Relaxed structures: In2AlTe4

One point defect at a time was put into In2AlTe4: Te vacancy; Al interstitial. The perfect cell has 28 atoms. Its lattice was held, and the atoms relaxed.

In2AlTe4 (I-42m), relaxed in r2SCAN (our DFT code):
{"group": "I-42m", "cell": {"a": 6.912, "c": 10.775}, "sites": [["Al", "2a", 0, 0, 0], ["In", "4d", 0, 0.5, 0.25], ["Te", "8i", 0.2433, 0.2433, 0.1047]]}

In2AlTe4 (I-42m), relaxed in optB88-vdW (CP2K):
{"group": "I-42m", "cell": {"a": 6.816, "c": 11.363}, "sites": [["Al", "2a", 0, 0, 0], ["In", "4d", 0, 0.5, 0.25], ["Te", "8i", 0.2498, 0.2498, 0.1002]]}

A neutral Te vacancy in In2AlTe4 (I-42m), 28-atom cell, relaxed in r2SCAN (our DFT code):
27
Lattice="6.9119 -6.9119 0 6.9119 6.9119 0 6.9119 0 10.7749" pbc="T T T"
Te 8.566 -1.654 1.159
Te 5.264 1.648 1.228
Te 12.138 1.686 1.182
Te 8.58 5.244 1.153
In 6.919 -3.448 2.743
In 10.36 -0.008 2.743
In 3.481 -0.083 2.777
In 6.995 3.431 2.777
Te 8.683 -5.134 4.293
Te 12.046 -1.772 4.293
Te 5.104 -1.944 4.378
Te 8.856 1.808 4.378
Al 10.323 -3.411 5.49
Al 10.712 3.112 5.881
Te 12.034 -5.122 6.581
Te 15.791 -1.968 6.634
Te 8.712 -1.8 6.674
In 10.477 0.491 7.465
In 13.333 3.347 7.465
In 13.788 -3.414 8.201
In 17.237 0.036 8.201
Te 12.096 -1.489 9.415
Te 15.312 1.727 9.415
Te 8.556 1.694 9.614
Te 12.13 5.268 9.614
Al 13.81 -6.898 10.748
Al 13.809 0.015 10.7

A neutral Te vacancy in In2AlTe4 (I-42m), 28-atom cell, relaxed in PBEsol (our DFT code) (doubtful: it relaxed to a cell whose proportions differ from the given one's by over 8%):
27
Lattice="6.9398 -6.9398 0 6.9398 6.9398 0 6.9398 0 9.8484" pbc="T T T"
Te 8.634 -1.694 0.938
Te 12.156 1.724 0.952
Te 8.671 5.209 0.964
Te 5.22 1.719 1.095
In 6.955 -3.465 2.472
In 10.404 -0.015 2.472
In 3.46 -0.075 2.564
In 7.015 3.48 2.564
Te 8.66 -5.188 4.024
Te 12.128 -1.72 4.024
Te 5.159 -1.899 4.072
Te 8.839 1.781 4.072
Al 10.362 -3.422 5.051
Al 10.753 3.126 5.422
Te 12.121 -5.181 5.941
Te 15.829 -1.949 5.961
Te 8.691 -1.751 6.059
In 10.571 0.456 6.802
In 13.424 3.309 6.802
In 13.859 -3.431 7.498
In 17.31 0.021 7.498
Te 12.092 -1.521 8.653
Te 15.401 1.787 8.653
Te 8.67 1.723 8.86
Te 12.156 5.21 8.86
Al 6.947 -0.007 9.791
Al 13.84 0.039 9.793

A neutral Te vacancy in In2AlTe4 (I-42m), 28-atom cell, relaxed in optB88-vdW (CP2K):
27
Lattice="6.8157 -6.8157 0 6.8157 6.8157 0 6.8157 0 11.3626" pbc="T T T"
Te 8.507 -1.691 1.208
Te 5.126 1.69 1.192
Te 11.928 1.703 1.195
Te 8.505 5.126 1.162
In 6.819 -3.411 2.897
In 3.434 -0.061 2.9
In 10.227 -0.003 2.897
In 6.877 3.382 2.9
Te 8.518 -5.115 4.573
Te 5.084 -1.826 4.634
Te 11.931 -1.703 4.573
Te 8.642 1.731 4.634
Al 10.182 -3.366 5.801
Al 10.464 3.168 6.086
Te 11.919 -5.104 6.913
Te 15.45 -1.819 6.947
Te 8.58 -1.765 7.031
In 10.475 0.499 7.896
In 13.132 3.157 7.896
In 13.595 -3.377 8.659
In 17.009 0.036 8.659
Te 11.882 -1.529 10.042
Te 15.161 1.749 10.042
Te 8.507 1.692 10.159
Te 11.939 5.124 10.159
Al 6.807 0.009 11.3
Al 13.631 0.001 11.309

A neutral Al interstitial in In2AlTe4 (I-42m), 28-atom cell, relaxed in r2SCAN (our DFT code):
29
Lattice="6.9119 -6.9119 0 6.9119 6.9119 0 6.9119 0 10.7749" pbc="T T T"
Te 12.15 1.673 1.011
Te 5.278 1.634 1.305
Te 8.511 5.313 1.36
In 7.438 -3.168 2.509
In 10.08 -0.526 2.509
In 3.521 -0.06 2.88
In 6.971 3.39 2.88
Te 5.175 -1.817 4.281
Te 8.729 1.737 4.281
Te 8.873 -5.28 4.468
Te 12.192 -1.961 4.468
Al 10.388 3.436 5.349
Al 10.537 -3.625 5.574
Te 8.707 -1.795 6.16
Te 15.601 -1.777 6.397
Te 12.098 1.726 6.45
Te 11.972 -5.06 7.351
In 10.192 0.027 7.712
In 13.797 3.631 7.712
In 14.108 -3.141 8.45
In 16.965 -0.284 8.45
Al 11.023 -4.111 9.643
Te 8.755 1.516 9.597
Te 12.307 5.068 9.597
Te 11.615 -1.482 9.686
Te 15.306 2.208 9.686
Al 13.666 0.158 10.461
Te 15.496 -1.672 10.634
Al 6.948 -0.036 10.657

A neutral Al interstitial in In2AlTe4 (I-42m), 28-atom cell, relaxed in PBEsol (our DFT code):
29
Lattice="6.9398 -6.9398 0 6.9398 6.9398 0 6.9398 0 9.8484" pbc="T T T"
Te 8.664 -1.724 0.041
Te 5.231 1.709 1.044
Te 12.212 1.667 1.1
Te 8.638 5.242 1.116
In 7.316 -3.248 2.361
In 10.188 -0.376 2.361
In 3.549 -0.061 2.569
In 7.001 3.391 2.569
Te 8.845 -5.315 4.084
Te 12.255 -1.905 4.084
Te 5.226 -1.737 4.055
Te 8.677 1.714 4.055
Al 10.436 3.444 4.913
Al 10.571 -3.632 5.05
Te 8.725 -1.785 5.511
Te 15.603 -1.724 5.706
Te 12.203 1.677 5.811
Te 12.121 -5.181 6.598
In 10.216 0.059 7.012
In 13.82 3.663 7.012
In 14.13 -3.147 7.711
In 17.027 -0.25 7.711
Al 11.095 -4.156 8.806
Te 11.711 -1.546 8.876
Te 8.797 1.593 8.866
Te 15.425 2.168 8.876
Te 12.287 5.083 8.866
Al 13.77 0.11 9.535
Al 6.971 -0.031 9.758

A neutral Al interstitial in In2AlTe4 (I-42m), 28-atom cell, relaxed in optB88-vdW (CP2K):
29
Lattice="6.8157 -6.8157 0 6.8157 6.8157 0 6.8157 0 11.3626" pbc="T T T"
Te 11.994 1.637 0.989
Te 5.105 1.711 1.361
Te 8.453 5.179 1.43
In 7.374 -3.16 2.6
In 9.976 -0.559 2.6
In 3.466 -0.031 3.062
In 6.847 3.349 3.062
Te 5.178 -1.783 4.503
Te 8.599 1.637 4.503
Te 8.685 -5.215 4.77
Te 12.031 -1.869 4.77
Al 10.269 3.362 5.59
Al 10.381 -3.566 5.909
Te 8.53 -1.714 6.498
Te 15.382 -1.75 6.682
Te 11.995 1.636 6.733
Te 11.828 -5.012 7.716
In 10.049 0.043 8.165
In 13.589 3.582 8.165
In 13.928 -3.036 8.888
In 16.668 -0.297 8.888
Al 10.933 -4.117 10.1
Te 8.694 1.529 10.157
Te 12.103 4.938 10.157
Te 11.362 -1.452 10.269
Te 15.084 2.269 10.269
Al 13.432 0.2 11.085
Al 6.901 -0.086 11.235
Te 15.276 -1.644 11.258
